Relaxed structures: VCoGe

Biaxial strain was applied to VCoGe in the (0001) plane. Positive strain is tensile. The atoms and the rest of the lattice relaxed, so that the only stress is the imposed one.

VCoGe (P63/mmc), relaxed in r2SCAN (our DFT code):
{"group": "P6_3/mmc", "cell": {"a": 4.086, "c": 5.078}, "sites": [["Co", "2c", "1/3", "2/3", 0.25], ["Ge", "2d", "1/3", "2/3", 0.75], ["V", "2a", 0, 0, 0]]}

VCoGe (P63/mmc), relaxed in PBEsol (our DFT code):
{"group": "P6_3/mmc", "cell": {"a": 4.078, "c": 5.032}, "sites": [["Co", "2c", "1/3", "2/3", 0.25], ["Ge", "2d", "1/3", "2/3", 0.75], ["V", "2a", 0, 0, 0]]}

VCoGe (P63/mmc), relaxed in AM05 (VASP):
{"group": "P6_3/mmc", "cell": {"a": 4.081, "c": 5.027}, "sites": [["Co", "2c", "1/3", "2/3", 0.25], ["Ge", "2d", "1/3", "2/3", 0.75], ["V", "2a", 0, 0, 0]]}

VCoGe (P63/mmc), relaxed in vdW-DF3-opt1 (Quantum ESPRESSO):
{"group": "P6_3/mmc", "cell": {"a": 4.083, "c": 5.04}, "sites": [["Co", "2c", "1/3", "2/3", 0.25], ["Ge", "2d", "1/3", "2/3", 0.75], ["V", "2a", 0, 0, 0]]}

VCoGe (P63/mmc), relaxed in HSE06 (our DFT code):
{"group": "P6_3/mmc", "cell": {"a": 4.064, "c": 5.07}, "sites": [["Co", "2c", "1/3", "2/3", 0.25], ["Ge", "2d", "1/3", "2/3", 0.75], ["V", "2a", 0, 0, 0]]}

VCoGe (P63/mmc), relaxed in LDA (CP2K):
{"group": "P6_3/mmc", "cell": {"a": 4.039, "c": 4.978}, "sites": [["Co", "2c", "1/3", "2/3", 0.25], ["Ge", "2d", "1/3", "2/3", 0.75], ["V", "2a", 0, 0, 0]]}

VCoGe (P63/mmc), -0.8% biaxial strain in the (0001) plane, relaxed in r2SCAN (our DFT code):
{"group": "P6_3/mmc", "cell": {"a": 4.053, "c": 5.115}, "sites": [["Co", "2c", "1/3", "2/3", 0.25], ["Ge", "2d", "1/3", "2/3", 0.75], ["V", "2a", 0, 0, 0]]}

VCoGe (P63/mmc), -0.8% biaxial strain in the (0001) plane, relaxed in PBEsol (our DFT code):
{"group": "P6_3/mmc", "cell": {"a": 4.045, "c": 5.066}, "sites": [["Co", "2c", "1/3", "2/3", 0.25], ["Ge", "2d", "1/3", "2/3", 0.75], ["V", "2a", 0, 0, 0]]}

VCoGe (P63/mmc), -0.8% biaxial strain in the (0001) plane, relaxed in AM05 (VASP):
{"group": "P6_3/mmc", "cell": {"a": 4.048, "c": 5.06}, "sites": [["Co", "2c", "1/3", "2/3", 0.25], ["Ge", "2d", "1/3", "2/3", 0.75], ["V", "2a", 0, 0, 0]]}

VCoGe (P63/mmc), -0.8% biaxial strain in the (0001) plane, relaxed in vdW-DF3-opt1 (Quantum ESPRESSO):
{"group": "P6_3/mmc", "cell": {"a": 4.05, "c": 5.075}, "sites": [["Co", "2c", "1/3", "2/3", 0.25], ["Ge", "2d", "1/3", "2/3", 0.75], ["V", "2a", 0, 0, 0]]}

VCoGe (P63/mmc), -0.8% biaxial strain in the (0001) plane, relaxed in HSE06 (our DFT code):
{"group": "P6_3/mmc", "cell": {"a": 4.032, "c": 5.106}, "sites": [["Co", "2c", "1/3", "2/3", 0.25], ["Ge", "2d", "1/3", "2/3", 0.75], ["V", "2a", 0, 0, 0]]}

VCoGe (P63/mmc), -1.6% biaxial strain in the (0001) plane, relaxed in r2SCAN (our DFT code):
{"group": "P6_3/mmc", "cell": {"a": 4.02, "c": 5.156}, "sites": [["Co", "2c", "1/3", "2/3", 0.25], ["Ge", "2d", "1/3", "2/3", 0.75], ["V", "2a", 0, 0, 0]]}

VCoGe (P63/mmc), -1.6% biaxial strain in the (0001) plane, relaxed in PBEsol (our DFT code):
{"group": "P6_3/mmc", "cell": {"a": 4.013, "c": 5.105}, "sites": [["Co", "2c", "1/3", "2/3", 0.25], ["Ge", "2d", "1/3", "2/3", 0.75], ["V", "2a", 0, 0, 0]]}

VCoGe (P63/mmc), -1.6% biaxial strain in the (0001) plane, relaxed in AM05 (VASP):
{"group": "P6_3/mmc", "cell": {"a": 4.015, "c": 5.098}, "sites": [["Co", "2c", "1/3", "2/3", 0.25], ["Ge", "2d", "1/3", "2/3", 0.75], ["V", "2a", 0, 0, 0]]}

VCoGe (P63/mmc), -1.6% biaxial strain in the (0001) plane, relaxed in vdW-DF3-opt1 (Quantum ESPRESSO):
{"group": "P6_3/mmc", "cell": {"a": 4.017, "c": 5.114}, "sites": [["Co", "2c", "1/3", "2/3", 0.25], ["Ge", "2d", "1/3", "2/3", 0.75], ["V", "2a", 0, 0, 0]]}

VCoGe (P63/mmc), -1.6% biaxial strain in the (0001) plane, relaxed in HSE06 (our DFT code):
{"group": "P6_3/mmc", "cell": {"a": 3.999, "c": 5.144}, "sites": [["Co", "2c", "1/3", "2/3", 0.25], ["Ge", "2d", "1/3", "2/3", 0.75], ["V", "2a", 0, 0, 0]]}

VCoGe (P63/mmc), -2.4% biaxial strain in the (0001) plane, relaxed in r2SCAN (our DFT code):
{"group": "P6_3/mmc", "cell": {"a": 3.988, "c": 5.201}, "sites": [["Co", "2c", "1/3", "2/3", 0.25], ["Ge", "2d", "1/3", "2/3", 0.75], ["V", "2a", 0, 0, 0]]}

VCoGe (P63/mmc), -2.4% biaxial strain in the (0001) plane, relaxed in PBEsol (our DFT code):
{"group": "P6_3/mmc", "cell": {"a": 3.98, "c": 5.149}, "sites": [["Co", "2c", "1/3", "2/3", 0.25], ["Ge", "2d", "1/3", "2/3", 0.75], ["V", "2a", 0, 0, 0]]}

VCoGe (P63/mmc), -2.4% biaxial strain in the (0001) plane, relaxed in AM05 (VASP):
{"group": "P6_3/mmc", "cell": {"a": 3.983, "c": 5.142}, "sites": [["Co", "2c", "1/3", "2/3", 0.25], ["Ge", "2d", "1/3", "2/3", 0.75], ["V", "2a", 0, 0, 0]]}

VCoGe (P63/mmc), -2.4% biaxial strain in the (0001) plane, relaxed in vdW-DF3-opt1 (Quantum ESPRESSO):
{"group": "P6_3/mmc", "cell": {"a": 3.985, "c": 5.159}, "sites": [["Co", "2c", "1/3", "2/3", 0.25], ["Ge", "2d", "1/3", "2/3", 0.75], ["V", "2a", 0, 0, 0]]}

VCoGe (P63/mmc), -2.4% biaxial strain in the (0001) plane, relaxed in HSE06 (our DFT code):
{"group": "P6_3/mmc", "cell": {"a": 3.967, "c": 5.186}, "sites": [["Co", "2c", "1/3", "2/3", 0.25], ["Ge", "2d", "1/3", "2/3", 0.75], ["V", "2a", 0, 0, 0]]}

VCoGe (P63/mmc), -2.4% biaxial strain in the (0001) plane, relaxed in LDA (CP2K):
{"group": "P6_3/mmc", "cell": {"a": 3.942, "c": 5.097}, "sites": [["Co", "2c", "1/3", "2/3", 0.25], ["Ge", "2d", "1/3", "2/3", 0.75], ["V", "2a", 0, 0, 0]]}

VCoGe (P63/mmc), -2.4% biaxial strain in the (0001) plane, other dimensions held, relaxed in r2SCAN (our DFT code):
{"group": "P6_3/mmc", "cell": {"a": 3.988, "c": 5.078}, "sites": [["Co", "2c", "1/3", "2/3", 0.25], ["Ge", "2d", "1/3", "2/3", 0.75], ["V", "2a", 0, 0, 0]]}

VCoGe (P63/mmc), -2.4% biaxial strain in the (0001) plane, other dimensions held, relaxed in PBEsol (our DFT code):
{"group": "P6_3/mmc", "cell": {"a": 3.98, "c": 5.032}, "sites": [["Co", "2c", "1/3", "2/3", 0.25], ["Ge", "2d", "1/3", "2/3", 0.75], ["V", "2a", 0, 0, 0]]}

VCoGe (P63/mmc), -2.4% biaxial strain in the (0001) plane, other dimensions held, relaxed in AM05 (VASP):
{"group": "P6_3/mmc", "cell": {"a": 3.983, "c": 5.027}, "sites": [["Co", "2c", "1/3", "2/3", 0.25], ["Ge", "2d", "1/3", "2/3", 0.75], ["V", "2a", 0, 0, 0]]}

VCoGe (P63/mmc), -2.4% biaxial strain in the (0001) plane, other dimensions held, relaxed in vdW-DF3-opt1 (Quantum ESPRESSO):
{"group": "P6_3/mmc", "cell": {"a": 3.985, "c": 5.04}, "sites": [["Co", "2c", "1/3", "2/3", 0.25], ["Ge", "2d", "1/3", "2/3", 0.75], ["V", "2a", 0, 0, 0]]}

VCoGe (P63/mmc), -2.4% biaxial strain in the (0001) plane, other dimensions held, relaxed in HSE06 (our DFT code):
{"group": "P6_3/mmc", "cell": {"a": 3.967, "c": 5.07}, "sites": [["Co", "2c", "1/3", "2/3", 0.25], ["Ge", "2d", "1/3", "2/3", 0.75], ["V", "2a", 0, 0, 0]]}
